Computed properties of Ga4AlSb5 (I-4)

The starting structure is that of GaSb (F-43m), with 1/5 of the Ga replaced by Al in one ordered arrangement.

How was it computed?
VASP relaxed the cell in PBE, with PBE PAW potentials (Al, Ga_d, Sb), a 450 eV cutoff, Gaussian smearing of 0.02 eV. A copy was also relaxed with the machine-learned potential PET-OMat-S.

Computing times, on virtual CPUs of a shared server
Method | k-points | One run
PBE (VASP) | 5×5×5 | 3.7 min on 1 CPU
SCAN (VASP) | 5×5×5 | 11 min on 2 CPUs
PET-OMat-S | n/a | under 1 s on 1 CPU
One run is the wall time to compute the 10-atom cell from scratch, at fixed geometry with those k-points, plus any analysis of its bands, orbitals and charges, which differs between methods.

Where are the atoms?
The crystal is tetragonal (I-4). Its primitive cell in JSON:
{"lattice_angstrom": [[-4.9158, 4.9158, 3.1087], [4.9158, -4.9158, 3.1087], [4.9158, 4.9158, -3.1087]], "species": ["Al", "Ga", "Ga", "Ga", "Ga", "Sb", "Sb", "Sb", "Sb", "Sb"], "fractional": [[0.75, 0.25, 0.5], [0.9495, 0.6498, 0.0997], [0.5501, 0.8498, 0.9003], [0.1502, 0.0505, 0.7003], [0.3502, 0.4499, 0.2997], [0.5994, 0.1995, 0.8004], [0.201, 0.4006, 0.6001], [0.8005, 0.6009, 0.3999], [0.3991, 0.799, 0.1996], [0.0, 0.0, 0.0]]}

Al has 4 Sb at 2.70 Å; Ga has 4 Sb at 2.69 Å.

What does the calculation predict?
Method | Band gap (eV) | Formation energy (eV/atom) | Volume per atom (Å³) | Bulk modulus (GPa)
PBE | 0.02 | −0.162 | 30.05 | n/a
PET-OMat-S | n/a | −0.141 | 30.07 | 47

The PBE gap is so narrow that the bands may be crossed or inverted.

What is known of its stability?
At 0 K, PET-OMat-S finds no imaginary vibration in a supercell of 80 atoms.